Relaxed structures: SrSnS3

In SrSnS3, one Sn atom in 6 was replaced by V or Sb. All runs used one cell of 30 atoms, in which the atoms and the lattice relaxed.

SrSnS3 (R-3), relaxed in HSE06:
{"group": "R-3", "cell": {"a": 6.79, "c": 19.419}, "sites": [["S", "18f", 0.0129, 0.3954, 0.9242], ["Sn", "6c", 0, 0, 0.3395], ["Sr", "6c", 0, 0, 0.138]]}

SrSnS3 (R-3), relaxed in r2SCAN+D3(BJ):
{"group": "R-3", "cell": {"a": 6.781, "c": 19.282}, "sites": [["S", "18f", 0.0118, 0.3943, 0.9233], ["Sn", "6c", 0, 0, 0.3393], ["Sr", "6c", 0, 0, 0.1382]]}

V substituting for Sn in SrSnS3 (R-3), 1 in 6, spin-polarized, relaxed in HSE06:
30
Lattice="3.371 -5.8388 0 3.371 5.8388 0 0 0 19.2899" pbc="T T T"
Sn 3.371 -1.946 0.075
S 2.602 0.073 1.432
S 5.378 2.217 1.432
S 2.133 3.549 1.432
Sr 0 0 2.707
Sr 3.371 1.946 3.755
S 4.138 -3.968 5.014
S 1.237 -1.599 5.014
S 4.738 -0.272 5.014
Sn 3.371 -1.946 6.369
Sn 0 0 6.615
S 2.639 -3.811 7.97
S 5.352 -1.648 7.97
S 2.122 -0.38 7.97
Sr 3.371 1.946 9.138
Sr 3.371 -1.946 10.349
S 4.785 0.422 11.417
S 1.344 1.484 11.417
S 3.984 3.933 11.417
V 0 0 12.747
Sn 3.371 1.946 12.944
S 1.892 0.302 14.235
S 5.535 1.487 14.235
S 2.687 4.05 14.235
Sr 3.371 -1.946 15.421
Sr 0 0 16.608
S 4.633 -3.507 17.761
S 1.388 -2.259 17.761
S 4.092 -0.073 17.761
Sn 3.371 1.946 19.134

V substituting for Sn in SrSnS3 (R-3), 1 in 6, spin-polarized, relaxed in PBEsol:
30
Lattice="3.3635 -5.8258 0 3.3635 5.8258 0 0 0 18.9875" pbc="T T T"
Sn 3.364 -1.942 0.074
S 2.597 0.078 1.438
S 5.361 2.21 1.438
S 2.133 3.538 1.438
Sr 0 0 2.666
Sr 3.364 1.942 3.712
S 4.131 -3.968 4.93
S 1.225 -1.594 4.93
S 4.734 -0.264 4.93
Sn 3.364 -1.942 6.287
Sn 0 0 6.553
S 2.655 -3.792 7.917
S 5.32 -1.63 7.917
S 2.115 -0.404 7.917
Sr 3.364 1.942 8.977
Sr 3.364 -1.942 10.257
S 4.82 0.452 11.179
S 1.345 1.426 11.179
S 3.926 3.949 11.179
V 0 0 12.502
Sn 3.364 1.942 12.742
S 1.862 0.286 14.008
S 5.548 1.47 14.008
S 2.68 4.07 14.008
Sr 3.364 -1.942 15.151
Sr 0 0 16.348
S 4.624 -3.487 17.436
S 1.395 -2.26 17.436
S 4.072 -0.078 17.436
Sn 3.364 1.942 18.819

V substituting for Sn in SrSnS3 (R-3), 1 in 6, spin-polarized, relaxed in r2SCAN:
30
Lattice="3.3808 -5.8557 0 3.3808 5.8557 0 0 0 19.2966" pbc="T T T"
Sn 3.381 -1.952 0.07
S 2.602 0.069 1.44
S 5.401 2.219 1.44
S 2.139 3.568 1.44
Sr 0 0 2.72
Sr 3.381 1.952 3.746
S 4.158 -3.975 5.013
S 1.24 -1.614 5.013
S 4.744 -0.267 5.013
Sn 3.381 -1.952 6.381
Sn 0 0 6.617
S 2.647 -3.826 7.988
S 5.37 -1.65 7.988
S 2.125 -0.38 7.988
Sr 3.381 1.952 9.142
Sr 3.381 -1.952 10.357
S 4.806 0.425 11.404
S 1.346 1.481 11.404
S 3.99 3.949 11.404
V 0 0 12.747
Sn 3.381 1.952 12.945
S 1.906 0.296 14.243
S 5.552 1.503 14.243
S 2.684 4.057 14.243
Sr 3.381 -1.952 15.436
Sr 0 0 16.601
S 4.647 -3.525 17.759
S 1.385 -2.262 17.759
S 4.11 -0.069 17.759
Sn 3.381 1.952 19.144

V substituting for Sn in SrSnS3 (R-3), 1 in 6, spin-polarized, relaxed in r2SCAN+D3(BJ):
30
Lattice="3.3671 -5.8321 0 3.3671 5.8321 0 0 0 19.1319" pbc="T T T"
Sn 3.367 -1.944 0.064
S 2.588 0.065 1.431
S 5.384 2.208 1.431
S 2.13 3.559 1.431
Sr 0 0 2.702
Sr 3.367 1.944 3.711
S 4.146 -3.956 4.969
S 1.235 -1.612 4.969
S 4.72 -0.263 4.969
Sn 3.367 -1.944 6.334
Sn 0 0 6.569
S 2.645 -3.812 7.939
S 5.346 -1.635 7.939
S 2.11 -0.385 7.939
Sr 3.367 1.944 9.051
Sr 3.367 -1.944 10.292
S 4.793 0.429 11.292
S 1.342 1.467 11.292
S 3.966 3.936 11.292
V 0 0 12.635
Sn 3.367 1.944 12.832
S 1.899 0.298 14.129
S 5.527 1.495 14.129
S 2.676 4.039 14.129
Sr 3.367 -1.944 15.289
Sr 0 0 16.468
S 4.635 -3.506 17.591
S 1.381 -2.261 17.591
S 4.086 -0.065 17.591
Sn 3.367 1.944 18.977

Sb substituting for Sn in SrSnS3 (R-3), 1 in 6, spin-polarized, relaxed in HSE06:
30
Lattice="3.4054 -5.8983 0 3.4054 5.8983 0 0 0 19.4291" pbc="T T T"
Sn 3.405 -1.966 0.125
S 2.648 0.079 1.47
S 5.419 2.254 1.47
S 2.15 3.566 1.47
Sr 0 0 2.672
Sr 3.405 1.966 3.792
S 4.158 -4.008 4.986
S 1.261 -1.597 4.986
S 4.798 -0.293 4.986
Sn 3.405 -1.966 6.336
Sn 0 0 6.578
S 2.641 -3.858 7.923
S 5.426 -1.682 7.923
S 2.149 -0.358 7.923
Sr 3.405 1.966 9.162
Sr 3.405 -1.966 10.22
S 4.589 0.343 11.485
S 1.407 1.753 11.485
S 4.219 3.803 11.485
Sb 0 0 12.864
Sn 3.405 1.966 13.071
S 2.026 0.329 14.479
S 5.513 1.59 14.479
S 2.677 3.979 14.479
Sr 3.405 -1.966 15.621
Sr 0 0 16.787
S 4.666 -3.556 17.958
S 1.399 -2.263 17.958
S 4.152 -0.08 17.958
Sn 3.405 1.966 19.305

Sb substituting for Sn in SrSnS3 (R-3), 1 in 6, spin-polarized, relaxed in PBEsol:
30
Lattice="3.3992 -5.8876 0 3.3992 5.8876 0 0 0 19.1718" pbc="T T T"
Sn 3.399 -1.963 0.129
S 2.647 0.087 1.48
S 5.4 2.249 1.48
S 2.151 3.552 1.48
Sr 0 0 2.62
Sr 3.399 1.963 3.754
S 4.146 -4.007 4.888
S 1.255 -1.587 4.888
S 4.796 -0.294 4.888
Sn 3.399 -1.963 6.246
Sn 0 0 6.499
S 2.649 -3.845 7.855
S 5.405 -1.671 7.855
S 2.144 -0.371 7.855
Sr 3.399 1.963 9.008
Sr 3.399 -1.963 10.111
S 4.586 0.362 11.298
S 1.42 1.735 11.298
S 4.192 3.791 11.298
Sb 0 0 12.684
Sn 3.399 1.963 12.916
S 2.01 0.339 14.33
S 5.499 1.571 14.33
S 2.688 3.977 14.33
Sr 3.399 -1.963 15.386
Sr 0 0 16.592
S 4.657 -3.534 17.68
S 1.41 -2.266 17.68
S 4.131 -0.088 17.68
Sn 3.399 1.963 19.036

Sb substituting for Sn in SrSnS3 (R-3), 1 in 6, spin-polarized, relaxed in r2SCAN:
30
Lattice="3.4155 -5.9158 0 3.4155 5.9158 0 0 0 19.4431" pbc="T T T"
Sn 3.416 -1.972 0.12
S 2.651 0.076 1.479
S 5.44 2.258 1.479
S 2.155 3.582 1.479
Sr 0 0 2.679
Sr 3.416 1.972 3.787
S 4.174 -4.016 4.98
S 1.266 -1.607 4.98
S 4.806 -0.293 4.98
Sn 3.416 -1.972 6.343
Sn 0 0 6.577
S 2.644 -3.874 7.937
S 5.449 -1.689 7.937
S 2.154 -0.353 7.937
Sr 3.416 1.972 9.173
Sr 3.416 -1.972 10.217
S 4.599 0.337 11.487
S 1.408 1.764 11.487
S 4.239 3.814 11.487
Sb 0 0 12.876
Sn 3.416 1.972 13.083
S 2.037 0.332 14.503
S 5.525 1.599 14.503
S 2.684 3.985 14.503
Sr 3.416 -1.972 15.635
Sr 0 0 16.797
S 4.682 -3.57 17.96
S 1.399 -2.269 17.96
S 4.166 -0.076 17.96
Sn 3.416 1.972 19.322

Sb substituting for Sn in SrSnS3 (R-3), 1 in 6, spin-polarized, relaxed in r2SCAN+D3(BJ):
30
Lattice="3.4007 -5.8902 0 3.4007 5.8902 0 0 0 19.2832" pbc="T T T"
Sn 3.401 -1.963 0.117
S 2.64 0.072 1.475
S 5.419 2.251 1.475
S 2.143 3.567 1.475
Sr 0 0 2.651
Sr 3.401 1.963 3.759
S 4.155 -3.995 4.928
S 1.264 -1.6 4.928
S 4.783 -0.295 4.928
Sn 3.401 -1.963 6.291
Sn 0 0 6.521
S 2.633 -3.861 7.879
S 5.428 -1.68 7.879
S 2.141 -0.349 7.879
Sr 3.401 1.963 9.097
Sr 3.401 -1.963 10.135
S 4.584 0.334 11.386
S 1.398 1.754 11.386
S 4.221 3.803 11.386
Sb 0 0 12.772
Sn 3.401 1.963 12.978
S 2.03 0.336 14.398
S 5.496 1.59 14.398
S 2.676 3.965 14.398
Sr 3.401 -1.963 15.496
Sr 0 0 16.667
S 4.666 -3.553 17.801
S 1.392 -2.264 17.801
S 4.145 -0.073 17.801
Sn 3.401 1.963 19.162
